Relaxed structures: TaNb2WRu2

Biaxial strain was applied to TaNb2WRu2 in the (110) plane. Positive strain is tensile. The atoms and the rest of the lattice relaxed, so that the only stress is the imposed one.

TaNb2WRu2 (P4mm), relaxed in LDA (GPAW):
{"group": "P4mm", "cell": {"a": 3.149, "c": 9.362}, "sites": [["Nb", "1a", 0, 0, 0.0013], ["Nb", "1a", 0, 0, 0.3344], ["Ru", "1b", 0.5, 0.5, 0.1612], ["Ru", "1b", 0.5, 0.5, 0.8368], ["Ta", "1a", 0, 0, 0.6666], ["W", "1b", 0.5, 0.5, 0.4996]]}

TaNb2WRu2 (P4mm), -0.75% biaxial strain in the (110) plane, relaxed in r2SCAN (VASP):
{"group": "Cmm2", "cell": {"a": 4.478, "b": 4.547, "c": 9.453}, "sites": [["Nb", "2a", 0, 0, 0.0013], ["Nb", "2a", 0, 0, 0.3347], ["Ru", "2b", 0, 0.5, 0.161], ["Ru", "2b", 0, 0.5, 0.837], ["Ta", "2a", 0, 0, 0.6662], ["W", "2b", 0, 0.5, 0.4998]]}

TaNb2WRu2 (P4mm), -0.75% biaxial strain in the (110) plane, relaxed in PBEsol (VASP):
{"group": "Cmm2", "cell": {"a": 4.453, "b": 4.523, "c": 9.367}, "sites": [["Nb", "2a", 0, 0, 0.0014], ["Nb", "2a", 0, 0, 0.3341], ["Ru", "2b", 0, 0.5, 0.1609], ["Ru", "2b", 0, 0.5, 0.8373], ["Ta", "2a", 0, 0, 0.6667], ["W", "2b", 0, 0.5, 0.4996]]}

TaNb2WRu2 (P4mm), +0.75% biaxial strain in the (110) plane, relaxed in r2SCAN (VASP):
{"group": "Cmm2", "cell": {"a": 4.477, "b": 4.545, "c": 9.596}, "sites": [["Nb", "2a", 0, 0, 0.6647], ["Nb", "2a", 0, 0, 0.9986], ["Ru", "2b", 0, 0.5, 0.164], ["Ru", "2b", 0, 0.5, 0.8386], ["Ta", "2a", 0, 0, 0.3341], ["W", "2b", 0, 0.5, 0.5001]]}

TaNb2WRu2 (P4mm), +0.75% biaxial strain in the (110) plane, relaxed in PBEsol (VASP):
{"group": "Cmm2", "cell": {"a": 4.451, "b": 4.521, "c": 9.509}, "sites": [["Nb", "2a", 0, 0, 0.6653], ["Nb", "2a", 0, 0, 0.9985], ["Ru", "2b", 0, 0.5, 0.1635], ["Ru", "2b", 0, 0.5, 0.8387], ["Ta", "2a", 0, 0, 0.3336], ["W", "2b", 0, 0.5, 0.5003]]}

TaNb2WRu2 (P4mm), +1.5% biaxial strain in the (110) plane, relaxed in r2SCAN (VASP):
{"group": "Cmm2", "cell": {"a": 4.442, "b": 4.579, "c": 9.668}, "sites": [["Nb", "2a", 0, 0, 0.6644], ["Nb", "2a", 0, 0, 0.9985], ["Ru", "2b", 0, 0.5, 0.1645], ["Ru", "2b", 0, 0.5, 0.8385], ["Ta", "2a", 0, 0, 0.3342], ["W", "2b", 0, 0.5, 0.5]]}

TaNb2WRu2 (P4mm), +1.5% biaxial strain in the (110) plane, relaxed in PBEsol (VASP):
{"group": "Cmm2", "cell": {"a": 4.416, "b": 4.554, "c": 9.58}, "sites": [["Nb", "2a", 0, 0, 0.665], ["Nb", "2a", 0, 0, 0.9985], ["Ru", "2b", 0, 0.5, 0.164], ["Ru", "2b", 0, 0.5, 0.8385], ["Ta", "2a", 0, 0, 0.3337], ["W", "2b", 0, 0.5, 0.5002]]}

TaNb2WRu2 (P4mm), +1.5% biaxial strain in the (110) plane, relaxed in LDA (GPAW):
{"group": "Cmm2", "cell": {"a": 4.383, "b": 4.52, "c": 9.503}, "sites": [["Nb", "2a", 0, 0, 0.6651], ["Nb", "2a", 0, 0, 0.9986], ["Ru", "2b", 0, 0.5, 0.1641], ["Ru", "2b", 0, 0.5, 0.8383], ["Ta", "2a", 0, 0, 0.3337], ["W", "2b", 0, 0.5, 0.5002]]}

TaNb2WRu2 (P4mm), +1.5% biaxial strain in the (110) plane, other dimensions held, relaxed in r2SCAN (VASP):
{"group": "Cmm2", "cell": {"a": 4.512, "b": 4.579, "c": 9.668}, "sites": [["Nb", "2a", 0, 0, 0.6642], ["Nb", "2a", 0, 0, 0.9986], ["Ru", "2b", 0, 0.5, 0.1636], ["Ru", "2b", 0, 0.5, 0.8394], ["Ta", "2a", 0, 0, 0.3343], ["W", "2b", 0, 0.5, 0.4999]]}

TaNb2WRu2 (P4mm), +1.5% biaxial strain in the (110) plane, other dimensions held, relaxed in PBEsol (VASP):
{"group": "Cmm2", "cell": {"a": 4.487, "b": 4.554, "c": 9.58}, "sites": [["Nb", "2a", 0, 0, 0.6648], ["Nb", "2a", 0, 0, 0.9985], ["Ru", "2b", 0, 0.5, 0.1632], ["Ru", "2b", 0, 0.5, 0.8395], ["Ta", "2a", 0, 0, 0.3339], ["W", "2b", 0, 0.5, 0.5001]]}
